Relaxed structures from a DFT study of interstitial W in PbTiO3 (P4mm)

They can include metastable forms and reference structures, such as a clean host or a free molecule. Learned potentials proposed many of the starting structures, and made any amorphous part.

A periodic cell (O36Pb12Ti12W, charge +3, atomic moments summing to 0.9 μB), relaxed in r2SCAN:
61
Lattice="7.6846 -3.8423 4.4826 3.8423 7.6846 -4.4826 -3.8423 7.6846 4.4826" pbc="T T T"
Pb 3.812 7.716 -3.845
O 3.804 5.724 -2.639
Ti 5.781 5.655 -2.198
Ti 1.884 5.64 -2.144
O 1.837 9.681 -0.493
O 2.096 1.866 -0.418
O 1.871 5.634 -0.387
O 5.841 5.594 -0.441
Pb 7.716 7.463 -0.06
Pb 3.769 7.592 0.05
Pb 3.751 11.531 0.032
Pb 0.085 3.691 0.125
Pb 3.901 3.709 0.129
Pb 7.741 3.746 0.144
O 3.854 5.702 1.636
O 5.758 7.631 1.615
O 1.939 7.679 1.606
O 3.816 9.651 1.614
O 5.878 -0.103 1.72
O 7.728 1.869 1.729
O 7.678 5.678 1.717
Ti 5.718 9.519 1.717
O -0.006 9.563 1.709
O 1.865 11.533 1.657
O 5.755 3.735 1.804
O 2.003 3.777 1.808
O 0.013 5.696 1.755
O 1.898 -0.066 1.887
O 3.895 1.779 1.872
O -0.001 1.94 1.891
O 9.599 3.783 1.918
Ti 1.908 5.787 2.039
Ti 5.769 5.741 2.066
Ti 1.893 9.581 2.093
Ti 5.844 1.83 2.245
Ti 9.537 5.769 2.232
Ti 1.958 1.893 2.264
Ti -1.853 9.572 2.283
O -2.449 6.008 3.505
O 6.228 9.893 3.456
O 2.094 5.842 3.82
O 5.678 5.762 3.836
Pb 3.82 4.004 3.919
O 1.943 9.474 3.866
O 5.614 -2.003 4.002
O 5.944 1.818 4.013
O 1.832 1.944 4.024
Pb 7.662 3.95 4.495
Pb 3.749 7.689 4.515
Pb -0.009 7.658 4.638
Pb 7.608 7.76 4.557
O 3.85 1.891 5.695
O 2.002 3.895 5.982
O 5.726 3.878 6.081
O 5.714 -0.074 6.165
O -0.03 5.715 6.23
Ti 5.8 1.824 6.254
O 5.708 7.616 6.293
O 3.864 5.485 6.567
Ti 1.888 5.695 6.71
W 3.846 3.441 6.963

A periodic cell (O36Pb12Ti12W, charge +2), relaxed in r2SCAN:
61
Lattice="7.6846 -3.8423 4.4826 3.8423 7.6846 -4.4826 -3.8423 7.6846 4.4826" pbc="T T T"
O 3.832 5.798 -2.796
Ti 5.736 5.799 -2.386
Ti 1.981 5.8 -2.238
Ti 1.87 9.559 -2.141
O 1.393 2.284 -0.954
O 5.764 5.693 -0.613
O 2.067 5.749 -0.457
O 1.844 9.534 -0.385
Pb 7.573 3.887 0.044
Pb -0.015 11.668 0.02
Pb 11.442 3.973 0.088
Pb 3.868 7.604 0.147
Pb 3.763 11.505 0.081
Pb 3.79 3.888 0.156
Pb 0.058 7.605 0.166
Pb 7.728 7.646 0.165
Pb -0.048 3.913 0.607
O 5.74 0.127 1.558
O 3.832 9.606 1.613
O 1.916 11.569 1.624
O 1.861 0.074 1.674
O 5.842 3.806 1.711
O 7.705 5.746 1.727
O 3.785 1.953 1.762
O 9.544 3.846 1.774
O 3.878 5.687 1.83
O 5.765 7.63 1.774
O 1.962 7.672 1.758
O 0.002 9.589 1.759
O -0.052 1.928 1.871
O 1.902 3.851 1.925
O 7.683 1.752 2.05
O -0.007 5.858 1.951
Ti 5.742 9.637 2.07
Ti 1.897 9.663 2.061
Ti 5.701 1.929 2.24
Ti 5.819 5.728 2.234
Ti 1.917 1.885 2.302
Ti 1.929 5.797 2.296
W 7.66 -0.289 2.386
O 6.228 -1.55 3.487
O 2.08 9.704 3.838
O 5.651 9.656 3.846
O 5.616 1.898 4.017
O 5.906 5.728 4.007
O -2.021 5.897 4.013
Pb 3.849 7.847 3.991
O 1.985 1.812 4.056
O 1.834 5.877 4.062
Pb 3.859 3.672 4.457
Pb -0.089 7.75 4.538
O 3.843 5.698 5.747
O 1.879 3.833 6.124
O -0.052 5.85 6.106
O 5.745 7.788 6.067
O 3.819 1.905 6.213
O 5.716 3.817 6.188
Ti 1.888 5.75 6.242
Ti 5.764 5.739 6.299
O 5.703 -0.006 6.434
Ti 5.692 1.985 6.739

A periodic cell (O36Pb12Ti12W, charge +2), relaxed in r2SCAN:
61
Lattice="7.6846 -3.8423 4.4826 3.8423 7.6846 -4.4826 -3.8423 7.6846 4.4826" pbc="T T T"
O 3.789 5.669 -2.645
Ti 5.764 5.775 -2.274
O 1.821 1.808 -0.796
O 1.869 9.567 -0.594
O 5.757 5.739 -0.518
O 1.814 5.781 -0.527
Pb 0.083 7.529 0.03
Pb -0.036 3.762 0.101
Pb 7.595 3.841 0.117
Pb 11.44 3.763 0.056
Pb 3.841 7.572 0.136
Pb 7.636 7.574 0.077
Pb 3.741 11.484 0.078
Pb 3.84 3.827 0.427
O 1.852 -0.049 1.72
O 5.71 -0.039 1.714
O -0.022 1.845 1.681
O 7.597 1.93 1.719
O 9.574 3.795 1.66
O -0.022 5.705 1.688
O 7.651 5.673 1.693
O 1.93 7.581 1.724
O 5.679 7.607 1.689
O 3.791 9.544 1.682
O 3.779 1.854 1.787
O 1.866 3.769 1.791
O 0.024 9.422 1.839
O 1.838 11.468 1.835
O 5.726 3.826 1.879
O 3.831 5.7 1.905
Ti -0.123 11.392 1.987
Ti 9.599 5.689 2.122
Ti 5.694 9.579 2.076
Ti 1.846 1.848 2.235
Ti 5.725 1.839 2.228
Ti 9.484 1.944 2.187
Ti 1.851 5.713 2.224
Ti 1.947 9.473 2.19
Ti 5.742 5.732 2.331
Pb 7.671 7.711 3.726
O -2.019 5.696 3.798
O 5.771 -2.026 3.867
O 5.783 9.543 3.853
O 1.822 1.848 3.997
O 5.78 1.81 3.988
O 1.79 5.757 3.984
O 1.937 9.48 3.963
O 5.796 5.796 4.178
Pb 3.692 3.702 4.5
Pb 3.674 7.741 4.529
Pb -0.05 7.634 4.608
O 5.747 -0.08 6.129
O 3.773 1.861 6.083
O 1.842 3.783 6.117
O 5.694 3.757 6.061
O 3.751 5.678 6.081
O -0.066 5.709 6.186
O 5.594 7.707 6.317
W 5.682 5.676 6.401
Ti 5.74 1.877 6.501
Ti 1.869 5.696 6.583

A periodic cell (O36Pb12Ti12W, charge +2, atomic moments summing to 1.6 μB), relaxed in r2SCAN:
61
Lattice="7.6846 -3.8423 4.4826 3.8423 7.6846 -4.4826 -3.8423 7.6846 4.4826" pbc="T T T"
O 3.812 5.711 -2.699
Ti 5.775 5.781 -2.299
O 1.824 1.82 -0.793
O 1.884 9.545 -0.579
O 5.767 5.749 -0.538
O 1.818 5.781 -0.499
Pb 0.098 7.549 0.011
Pb -0.031 3.748 0.105
Pb 7.593 3.818 0.145
Pb 11.44 3.771 0.067
Pb 7.638 7.559 0.072
Pb 3.738 11.486 0.08
Pb 3.831 7.568 0.15
Pb 3.826 3.799 0.412
O 1.874 -0.03 1.703
O 5.705 -0.043 1.716
O -0.02 1.856 1.699
O 7.6 1.911 1.735
O 9.564 3.8 1.677
O -0.025 5.691 1.681
O 1.916 7.588 1.726
O 3.791 9.54 1.695
O 3.783 1.864 1.781
O 1.881 3.76 1.773
O 5.703 3.805 1.844
O 3.821 5.677 1.841
O 7.624 5.697 1.779
O 5.707 7.586 1.79
O -0.001 9.44 1.782
O 1.867 11.491 1.784
Ti -0.106 11.417 2.011
Ti 9.602 5.674 2.14
Ti 5.671 9.587 2.088
Ti 1.851 1.84 2.241
Ti 5.732 1.827 2.235
Ti 9.512 1.919 2.21
Ti 1.847 5.716 2.2
Ti 1.924 9.494 2.201
Ti 5.718 5.705 2.325
Pb 7.708 7.791 3.679
O -2.012 5.704 3.79
O 5.741 -2.007 3.882
O 5.772 9.568 3.863
O 1.843 1.83 4.007
O 5.758 1.798 4.001
O 1.808 5.742 3.961
O 1.935 9.482 3.977
O 5.777 5.775 4.143
Pb 3.671 3.699 4.511
Pb 3.68 7.748 4.524
Pb -0.039 7.648 4.596
O 3.769 1.819 6.139
O 1.845 3.783 6.122
O 5.676 3.755 6.065
O 3.746 5.673 6.097
O 5.71 -0.085 6.175
O -0.052 5.72 6.165
O 5.608 7.682 6.242
W 5.676 5.679 6.39
Ti 5.757 1.892 6.484
Ti 1.866 5.701 6.593

A periodic cell (O36Pb12Ti12W, charge +6), relaxed in r2SCAN:
61
Lattice="7.6846 -3.8423 4.4826 3.8423 7.6846 -4.4826 -3.8423 7.6846 4.4826" pbc="T T T"
O 3.816 5.525 -2.497
Ti 5.804 5.829 -2.406
Ti 1.921 9.476 -2.184
O 5.821 5.651 -0.64
O 1.771 5.762 -0.502
O 1.955 9.445 -0.39
Pb 11.348 3.821 0.046
Pb 3.971 7.401 0.046
Pb 7.548 3.833 0.126
Pb 7.68 7.514 0.135
Pb -0.06 3.729 0.151
Pb 3.743 3.806 0.602
O -0.139 9.66 1.438
O 1.742 11.543 1.395
O 5.671 -0.019 1.644
O 1.847 -0.032 1.702
O 7.626 1.807 1.739
O -0.046 5.707 1.724
Ti 2.031 9.435 1.693
O -0.053 1.843 1.782
O 3.763 1.874 1.829
O 9.603 3.754 1.761
O 3.797 5.709 1.843
O 1.849 7.614 1.768
O 5.747 7.577 1.802
O 3.829 9.592 1.762
O 1.85 3.765 1.91
O 5.679 3.761 1.862
O 7.648 5.634 1.908
Ti 5.74 9.603 2.086
Ti 9.5 1.898 2.219
Ti 1.825 5.726 2.239
Ti 1.818 1.809 2.302
Ti 5.732 1.789 2.287
Ti 5.732 5.715 2.342
Ti 0.204 11.288 2.412
O 1.407 10.036 3.38
O -1.955 9.442 3.652
O 5.71 -2 3.846
O -2.019 5.803 3.844
Pb 7.651 7.828 3.86
O 5.819 9.566 3.867
O 5.785 1.731 4.048
O 1.855 5.774 3.995
O 1.861 1.788 4.064
O 5.6 5.841 4.12
Pb 3.669 3.62 4.438
Pb 7.713 3.601 4.409
Pb 0.013 3.885 4.446
Pb 3.686 7.727 4.421
Pb -0.05 7.724 4.517
O 1.956 3.822 6.127
O 5.705 3.818 6.068
O -0.046 5.678 6.109
O 3.813 5.856 6.123
O 3.821 1.835 6.165
O 5.7 -0.119 6.354
W 5.618 5.632 6.366
O 5.923 7.609 6.379
Ti 5.751 1.823 6.567
Ti 1.811 5.728 6.566

A periodic cell (O36Pb12Ti12W, charge +3, atomic moments summing to 0.9 μB), relaxed in r2SCAN:
61
Lattice="7.6846 -3.8423 4.4826 3.8423 7.6846 -4.4826 -3.8423 7.6846 4.4826" pbc="T T T"
O 3.81 5.611 -2.663
Ti 5.799 5.777 -2.363
O 5.775 5.636 -0.595
O 1.815 5.744 -0.555
O 1.95 9.481 -0.463
Pb 0.054 7.469 -0.051
Pb 3.817 11.545 0.022
Pb 7.555 3.826 0.127
Pb 11.419 3.805 0.073
Pb 3.887 7.488 0.115
Pb 7.659 7.531 0.13
Pb -0.049 3.729 0.174
Pb 3.773 3.798 0.552
O -0.074 9.478 1.418
O 1.848 11.544 1.484
O 1.86 -0.043 1.717
O 5.695 -0.004 1.679
O 7.594 1.889 1.718
O 9.577 3.785 1.709
O -0.028 5.689 1.699
O 1.878 7.581 1.707
O 3.815 9.545 1.731
O -0.034 1.829 1.755
O 3.776 1.855 1.849
O 7.64 5.657 1.84
O 5.734 7.575 1.771
Ti 1.929 9.495 1.826
O 1.839 3.755 1.924
O 5.681 3.781 1.873
O 3.801 5.714 1.881
Ti 5.697 9.582 2.085
Ti 9.523 1.907 2.164
Ti 1.833 5.733 2.245
Ti 9.602 5.656 2.242
Ti 1.84 1.816 2.31
Ti 5.733 1.813 2.296
Ti 5.722 5.723 2.33
Ti 0.032 11.311 2.283
O 1.457 9.888 3.524
O -1.975 9.41 3.706
O -2.017 5.785 3.806
O 5.749 -1.992 3.867
Pb 7.716 7.853 3.872
O 5.804 9.542 3.87
O 1.835 5.794 4.006
O 5.782 1.739 4.058
O 1.844 1.777 4.069
O 5.652 5.833 4.106
Pb 3.703 3.717 4.54
Pb 3.711 7.7 4.51
Pb -0.029 7.697 4.573
O 5.694 3.771 6.048
O 1.9 3.798 6.144
O 3.79 5.778 6.092
O 3.791 1.807 6.15
O -0.028 5.714 6.151
O 5.72 -0.111 6.27
O 5.726 7.665 6.273
W 5.726 5.686 6.421
Ti 5.744 1.893 6.51
Ti 1.882 5.722 6.582

A periodic cell (O36Pb12Ti12W, charge +5, atomic moments summing to 0.9 μB), relaxed in r2SCAN:
61
Lattice="7.6846 -3.8423 4.4826 3.8423 7.6846 -4.4826 -3.8423 7.6846 4.4826" pbc="T T T"
O 3.807 5.541 -2.595
Ti 5.802 5.799 -2.405
Ti 1.92 9.488 -2.206
O 5.776 5.612 -0.642
O 1.8 5.776 -0.511
O 1.961 9.451 -0.419
Pb 7.551 3.824 0.129
Pb 11.38 3.82 0.054
Pb 3.944 7.428 0.062
Pb 7.675 7.524 0.133
Pb -0.057 3.725 0.159
Pb 3.741 3.809 0.598
O -0.12 9.61 1.402
O 1.766 11.538 1.399
O 1.849 -0.043 1.716
O 5.681 -0.014 1.664
O 7.619 1.838 1.75
O 9.594 3.768 1.743
O -0.036 5.697 1.708
Ti 1.998 9.461 1.722
O 3.82 9.577 1.748
O -0.043 1.84 1.77
O 3.768 1.866 1.833
O 3.79 5.707 1.849
O 1.846 7.613 1.755
O 5.733 7.571 1.79
O 1.849 3.762 1.916
O 5.668 3.764 1.864
O 7.641 5.639 1.887
Ti 5.719 9.598 2.086
Ti 9.524 1.907 2.208
Ti 1.826 5.735 2.241
Ti 1.828 1.806 2.307
Ti 5.735 1.797 2.298
Ti 5.729 5.721 2.339
Ti 0.157 11.279 2.411
O 1.409 10.008 3.413
O -1.978 9.39 3.691
O -2.01 5.804 3.823
Pb 7.693 7.872 3.848
O 5.726 -1.995 3.857
O 5.798 9.555 3.866
O 1.851 5.779 3.998
O 5.774 1.731 4.06
O 1.857 1.783 4.067
O 5.61 5.839 4.112
Pb 7.721 3.617 4.41
Pb 3.691 3.681 4.489
Pb 0.006 3.881 4.461
Pb -0.038 7.712 4.547
Pb 3.709 7.711 4.468
O 1.935 3.811 6.134
O 5.695 3.798 6.056
O -0.035 5.684 6.124
O 3.812 5.82 6.113
O 3.806 1.807 6.174
O 5.703 -0.113 6.323
W 5.675 5.658 6.403
O 5.858 7.628 6.359
Ti 5.755 1.868 6.536
Ti 1.849 5.727 6.575

A periodic cell (O69Pb23Ti23W, charge +4), relaxed in r2SCAN:
116
Lattice="-11.5269 3.8423 0 0 -11.5269 4.4826 -3.8423 7.6846 8.9651" pbc="T T T"
Pb -11.505 3.825 0.101
O -7.705 1.918 1.646
O -3.82 -1.927 1.695
O -9.637 -0.001 1.652
O -5.784 -0.013 1.676
O -1.908 -0.005 1.723
O -11.522 1.931 1.657
O -3.845 1.9 1.734
O -9.625 3.859 1.69
Ti -9.529 -1.856 2.045
Ti -5.753 -1.946 2.12
Ti -9.619 1.923 2.137
Ti -5.774 1.884 2.144
Ti -1.906 -1.926 2.166
Ti -1.968 1.851 2.258
O -9.531 -2.018 3.799
O -5.715 -5.776 3.91
O -5.812 -1.964 3.875
O -1.902 -1.957 3.925
O -9.629 1.902 3.89
O -5.791 1.878 3.905
O -2.022 -5.665 3.977
O -1.96 1.833 4.018
O -9.575 5.728 3.979
Pb -7.739 -3.82 4.538
Pb -3.873 3.816 4.532
Pb -7.658 -7.741 4.577
Pb -3.901 -7.668 4.625
Pb -3.878 -3.848 4.606
Pb -3.87 -0.069 4.565
Pb -11.536 -0.019 4.58
Pb -7.67 -0.035 4.552
Pb -11.516 3.785 4.593
Pb -7.699 3.825 4.554
Pb -11.594 -3.806 4.997
O -5.796 -7.704 6.13
O -7.699 1.898 6.136
O -5.758 3.832 6.138
O -11.502 5.764 6.141
O -13.451 7.692 6.075
O -11.55 -5.752 6.24
O -7.742 -5.765 6.151
O -3.876 -5.776 6.216
O -9.656 -3.857 6.214
O -1.939 -3.855 6.213
O -5.793 -3.85 6.211
O -7.705 -1.97 6.153
O -9.599 -0.029 6.168
O -5.788 -0.043 6.183
O -3.856 1.837 6.159
O -11.525 1.875 6.168
O -9.616 3.822 6.177
O -7.672 5.746 6.152
O -1.954 -7.715 6.293
O -11.539 -1.918 6.265
O -3.854 -1.919 6.317
O -13.468 3.8 6.254
Ti -5.804 1.937 6.547
Ti -13.391 5.816 6.48
Ti -5.825 -5.769 6.6
Ti -9.595 1.919 6.595
Ti -9.562 5.768 6.584
Ti -5.751 5.751 6.568
Ti -9.605 -5.8 6.709
Ti -1.98 -5.751 6.663
Ti -9.562 -1.889 6.659
Ti -5.801 -1.948 6.687
Ti -13.408 1.871 6.665
Pb -3.714 0.205 8.217
O -5.733 1.887 8.313
O -13.497 5.821 8.259
O -5.712 5.778 8.332
O -13.492 9.574 8.313
O -5.806 -5.793 8.361
O -13.493 -1.893 8.42
O -9.549 -1.864 8.422
O -13.365 1.881 8.448
O -9.574 1.892 8.361
O -9.574 5.753 8.354
O -5.892 -1.899 8.455
Pb -3.854 -4.001 8.865
Pb -11.389 3.911 8.927
Pb -7.724 -3.878 9.009
Pb -11.418 -0.078 8.987
Pb -7.721 0.103 8.991
Pb -3.848 3.931 8.983
Pb -11.499 7.727 8.99
Pb -11.489 -3.821 9.062
Pb -7.656 3.863 9.051
Pb -7.705 7.634 9.077
O -3.91 -1.879 10.238
O -13.573 3.902 10.319
O -5.737 -3.867 10.542
O -3.844 -5.788 10.571
O -9.587 -3.83 10.645
O -11.516 -1.923 10.62
O -7.658 -1.852 10.645
O -13.473 -0.009 10.598
O -9.618 0.03 10.636
O -9.577 3.839 10.608
O -11.511 5.725 10.56
Ti -13.353 1.859 10.673
O -7.665 1.928 10.651
O -11.507 1.977 10.661
O -5.708 3.841 10.658
O -5.701 0.024 10.803
O -3.849 1.76 10.81
W -5.728 -1.954 10.988
Ti -13.463 -1.922 11.03
Ti -9.591 -1.902 11.083
Ti -9.571 1.928 11.11
Ti -5.793 1.996 11.185
Ti -3.751 -0.197 11.26
O -13.967 2.339 12.33
O -5.774 -2.157 12.742
O -9.63 -1.892 12.845

A periodic cell (O69Pb23Ti23W, charge +2), relaxed in r2SCAN:
116
Lattice="-11.5269 3.8423 0 0 -11.5269 4.4826 -3.8423 7.6846 8.9651" pbc="T T T"
Pb -11.502 3.803 0.12
O -3.845 -1.923 1.674
O -9.63 -0.008 1.677
O -5.767 -0.006 1.658
O -1.93 0.008 1.687
O -11.522 1.938 1.673
O -7.678 1.896 1.68
O -3.838 1.905 1.69
O -9.589 3.823 1.698
Ti -5.771 -1.928 2.126
Ti -1.921 -1.904 2.143
Ti -9.596 1.908 2.143
Ti -5.765 1.903 2.148
Ti -9.541 -1.86 2.205
Ti -1.941 1.901 2.198
O -5.772 -5.736 3.918
O -5.795 -1.935 3.88
O -1.93 -1.949 3.9
O -9.603 1.89 3.899
O -5.774 1.889 3.907
O -9.58 5.729 3.912
O -9.508 -5.827 3.963
O -2.012 -5.661 3.952
O -9.518 -1.866 3.961
O -1.936 1.901 3.951
Pb -3.875 -0.035 4.539
Pb -11.521 3.831 4.539
Pb -3.84 3.829 4.536
Pb -7.662 -7.702 4.594
Pb -3.888 -7.663 4.615
Pb -7.663 -3.838 4.647
Pb -3.881 -3.822 4.605
Pb -11.508 -0.005 4.585
Pb -7.66 -0.018 4.605
Pb -7.7 3.829 4.563
Pb -11.486 -3.824 4.847
O -11.519 1.891 6.145
O -3.847 1.944 6.061
O -13.419 3.823 6.071
O -9.625 3.833 6.147
O -5.755 3.85 6.138
O -7.696 5.74 6.143
O -11.518 5.761 6.116
O -13.428 7.689 6.121
O -5.749 -7.697 6.183
O -1.939 -7.695 6.198
O -11.534 -5.787 6.21
O -7.672 -5.784 6.21
O -3.86 -5.749 6.193
O -1.936 -3.843 6.173
O -11.517 -1.891 6.224
O -3.872 -1.939 6.189
O -9.572 0.006 6.204
O -5.784 -0.029 6.181
O -7.683 1.936 6.168
O -9.57 -3.837 6.26
O -5.781 -3.824 6.28
O -7.654 -1.918 6.29
Ti -13.416 5.781 6.5
Ti -9.588 -5.801 6.635
Ti -1.941 -5.745 6.612
Ti -1.897 -1.938 6.568
Ti -9.608 1.935 6.598
Ti -5.776 1.958 6.561
Ti -9.603 5.76 6.588
Ti -5.754 5.766 6.559
Ti -5.767 -5.771 6.659
Ti -9.58 -1.882 6.677
Ti -5.774 -1.927 6.751
Pb -3.783 0.082 8.172
O -5.704 1.919 8.324
O -13.459 1.966 8.331
O -13.485 5.728 8.274
O -5.728 5.782 8.321
O -5.751 -5.788 8.415
O -13.474 -1.877 8.375
O -9.614 -1.861 8.437
O -9.607 1.946 8.366
O -9.619 5.755 8.357
O -13.468 9.586 8.373
O -5.699 -1.848 8.57
Pb -3.734 -3.95 8.993
Pb -7.77 -3.935 8.986
Pb -11.515 -3.824 9.042
Pb -11.512 0.006 9.045
Pb -7.803 0.134 8.998
Pb -11.513 3.855 9.035
Pb -7.7 3.903 9.029
Pb -3.846 3.879 9.035
Pb -11.519 7.697 9.032
Pb -7.725 7.665 9.067
O -5.779 -3.866 10.533
O -7.714 -1.923 10.522
O -3.816 -5.759 10.619
O -9.607 -3.86 10.604
O -11.511 -1.94 10.626
O -13.373 -0.03 10.638
O -9.603 0.042 10.645
O -11.513 1.956 10.629
O -7.726 2.024 10.629
O -9.64 3.869 10.617
O -5.742 3.881 10.615
O -11.544 5.769 10.626
O -3.76 -2.047 10.779
O -5.908 0.096 10.774
O -3.85 1.887 10.816
O -13.497 3.843 10.802
W -5.79 -1.933 10.904
Ti -3.94 -0.076 10.889
Ti -9.606 -1.919 11.044
Ti -13.437 -1.931 11.09
Ti -9.611 1.954 11.119
Ti -13.354 1.851 11.169
Ti -5.849 2.033 11.161
O -5.82 -1.963 12.662
O -9.572 -1.936 12.806

A periodic cell (O69Pb23Ti23W, atomic moments summing to 1.8 μB), relaxed in r2SCAN:
116
Lattice="-11.5269 3.8423 0 0 -11.5269 4.4826 -3.8423 7.6846 8.9651" pbc="T T T"
O -3.857 -1.954 1.661
O -9.58 -0.017 1.661
O -5.742 -0.006 1.666
O -7.667 1.889 1.656
O -3.864 1.956 1.657
O -2.055 -0.001 1.821
O -11.529 1.788 1.828
O -9.48 3.836 1.808
W -11.531 3.839 1.919
Ti -9.602 -1.911 2.104
Ti -5.752 -1.924 2.125
Ti -5.768 1.916 2.124
Ti -1.961 -1.957 2.235
Ti -9.569 1.881 2.223
Ti -1.957 1.955 2.215
O -9.649 -5.8 3.772
O -5.793 -5.785 3.869
O -1.902 -5.77 3.883
O -9.621 -1.932 3.867
O -5.744 -1.926 3.886
O -5.772 1.91 3.886
O -2.005 -1.998 3.998
O -9.528 1.844 3.986
O -1.994 1.991 3.977
O -9.539 5.827 3.974
Pb -11.524 -3.809 4.549
Pb -3.859 3.821 4.543
Pb -7.656 -7.687 4.557
Pb -3.845 -7.683 4.576
Pb -3.855 -3.855 4.597
Pb -7.681 -3.849 4.571
Pb -11.534 -0.011 4.608
Pb -7.678 -0.014 4.581
Pb -3.856 -0.01 4.608
Pb -7.698 3.818 4.585
Pb -11.534 3.838 4.818
O -5.79 -7.686 6.14
O -1.942 -7.672 6.131
O -7.675 -5.74 6.125
O -9.58 -3.829 6.133
O -11.527 -1.93 6.149
O -5.789 3.832 6.147
O -3.857 -5.777 6.172
O -1.94 -3.865 6.197
O -5.769 -3.844 6.174
O -7.677 -1.921 6.154
O -3.856 -1.942 6.199
O -9.594 -0.019 6.176
O -5.746 -0.002 6.174
O -11.529 1.877 6.233
O -7.673 1.892 6.18
O -3.858 1.947 6.181
O -13.491 3.845 6.237
O -9.571 3.84 6.225
O -11.526 5.798 6.226
O -7.685 5.771 6.157
O -13.459 7.687 6.153
O -11.528 -5.639 6.281
Ti -5.787 5.746 6.529
Ti -5.782 -5.775 6.611
Ti -1.925 -5.788 6.617
Ti -9.601 -1.935 6.606
Ti -5.775 -1.924 6.624
Ti -1.942 -1.944 6.636
Ti -9.582 1.897 6.627
Ti -5.766 1.92 6.625
Ti -13.473 5.79 6.629
Ti -9.584 5.793 6.623
Ti -9.574 -5.733 6.695
O -5.707 5.82 8.293
O -13.506 9.656 8.288
O -5.808 -5.794 8.372
O -13.431 -1.973 8.377
O -9.611 -1.947 8.366
O -5.79 -1.91 8.385
O -13.454 1.909 8.395
O -9.575 1.901 8.386
O -5.759 1.939 8.384
O -13.48 5.816 8.388
O -9.569 5.802 8.384
Pb -7.694 -3.834 9.022
Pb -3.85 -3.846 8.958
Pb -11.516 0 9.002
Pb -7.705 0.025 9.037
Pb -3.838 0.023 9.006
Pb -11.494 3.873 9.037
Pb -11.511 -3.854 9.061
Pb -7.682 3.848 9.061
Pb -3.846 3.83 9.052
Pb -11.524 7.689 9.057
Pb -7.713 7.686 9.05
O -3.849 -5.778 10.543
O -5.781 -3.84 10.542
O -3.843 -1.89 10.517
O -13.425 -0.004 10.524
O -11.52 -1.939 10.617
O -7.696 -1.896 10.62
O -9.628 -0.003 10.62
O -5.766 0.016 10.603
O -11.519 1.929 10.58
O -7.695 1.907 10.637
O -3.842 1.921 10.629
O -9.613 3.834 10.622
O -5.793 3.823 10.636
O -13.433 3.857 10.581
O -11.512 5.76 10.621
O -9.581 -3.828 10.656
Ti -13.434 -1.939 11.006
Ti -5.786 -1.886 10.989
Ti -13.424 1.948 10.97
Ti -9.607 -1.913 11.082
Ti -9.606 1.916 11.073
Ti -5.763 1.931 11.085
Pb -3.843 -3.822 12.62
O -5.708 -1.957 12.755
O -9.606 -1.912 12.844

A periodic cell (O69Pb23Ti23W, charge +6), relaxed in r2SCAN:
116
Lattice="-11.5269 3.8423 0 0 -11.5269 4.4826 -3.8423 7.6846 8.9651" pbc="T T T"
Pb -11.531 3.816 0.085
O -3.808 -1.931 1.686
O -9.632 0.012 1.679
O -5.771 -0.021 1.672
O -1.905 -0.005 1.703
O -11.529 1.927 1.654
O -7.707 1.921 1.664
O -3.846 1.9 1.732
O -9.642 3.859 1.68
Ti -5.733 -1.953 2.131
Ti -9.482 -1.812 2.062
Ti -9.625 1.94 2.149
Ti -1.9 -1.925 2.178
Ti -5.776 1.878 2.159
Ti -1.975 1.846 2.254
O -9.461 -1.999 3.814
O -5.697 -5.8 3.907
O -5.797 -1.961 3.885
O -1.905 -1.932 3.935
O -9.639 1.925 3.906
O -5.783 1.869 3.921
O -2.044 -5.679 4
O -1.966 1.832 4.014
O -9.583 5.745 3.972
Pb -7.731 -3.829 4.537
Pb -7.715 3.78 4.544
Pb -3.873 3.769 4.522
Pb -7.659 -7.741 4.588
Pb -3.906 -7.676 4.619
Pb -3.886 -3.84 4.627
Pb -3.869 -0.081 4.587
Pb -11.544 -0.007 4.591
Pb -7.668 -0.048 4.562
Pb -11.545 3.789 4.612
Pb -11.619 -3.79 5.009
O -5.798 -7.709 6.145
O -7.665 5.777 6.122
O -13.488 7.681 6.096
O -7.746 -5.765 6.18
O -3.884 -5.775 6.228
O -11.559 -5.747 6.221
O -9.654 -3.862 6.213
O -5.786 -3.851 6.243
O -1.951 -3.842 6.244
O -7.697 -1.977 6.179
O -5.79 -0.063 6.23
O -9.604 -0.03 6.177
O -3.861 1.831 6.186
O -11.537 1.881 6.198
O -7.701 1.891 6.154
O -9.611 3.831 6.193
O -5.766 3.806 6.153
O -11.507 5.788 6.18
O -1.954 -7.712 6.295
O -11.548 -1.911 6.269
O -13.458 3.799 6.3
O -3.857 -1.91 6.378
Ti -5.825 -5.785 6.618
Ti -9.567 -1.9 6.647
Ti -9.602 1.918 6.592
Ti -5.806 1.901 6.567
Ti -5.77 5.67 6.555
Ti -13.411 5.798 6.551
Ti -9.569 5.769 6.586
Ti -9.623 -5.808 6.692
Ti -1.993 -5.75 6.66
Ti -5.815 -1.972 6.731
Ti -13.415 1.875 6.711
Pb -3.791 0.155 8.238
O -5.74 1.863 8.336
O -5.724 5.734 8.316
O -13.509 5.829 8.318
O -13.525 9.556 8.319
O -5.804 -5.788 8.38
O -1.992 -5.729 8.422
O -9.572 -1.877 8.414
O -9.565 1.875 8.364
O -9.552 5.746 8.357
O -5.9 -1.902 8.519
O -13.373 1.867 8.512
Pb -3.831 -4.046 8.828
Pb -7.834 -3.997 8.889
Pb -11.392 -0.12 8.917
Pb -7.763 0.16 8.901
Pb -11.344 3.929 8.91
Pb -3.841 3.929 8.986
Pb -11.49 7.739 8.994
Pb -11.547 -3.868 9.057
Pb -7.633 3.867 9.053
Pb -7.716 7.631 9.088
O -3.936 -1.819 10.319
O -13.569 3.914 10.309
O -5.748 -3.834 10.541
O -3.878 -5.76 10.566
O -9.564 -3.815 10.62
O -11.556 -1.934 10.62
O -7.664 -1.841 10.643
O -13.486 -0.022 10.616
O -9.614 0 10.601
Ti -13.285 1.794 10.621
O -9.542 3.812 10.622
O -11.484 5.707 10.564
O -7.628 1.841 10.659
O -11.482 1.954 10.672
O -5.701 3.814 10.698
W -5.86 -2.019 10.838
O -5.563 -0.039 10.837
Ti -13.503 -1.949 11.04
O -3.813 1.723 10.957
Ti -9.697 -1.907 11.062
Ti -9.546 1.908 11.112
Ti -5.793 1.986 11.213
Ti -15.118 3.65 11.292
O -13.931 2.408 12.279
O -5.696 -2.055 12.598
O -9.678 -1.894 12.823
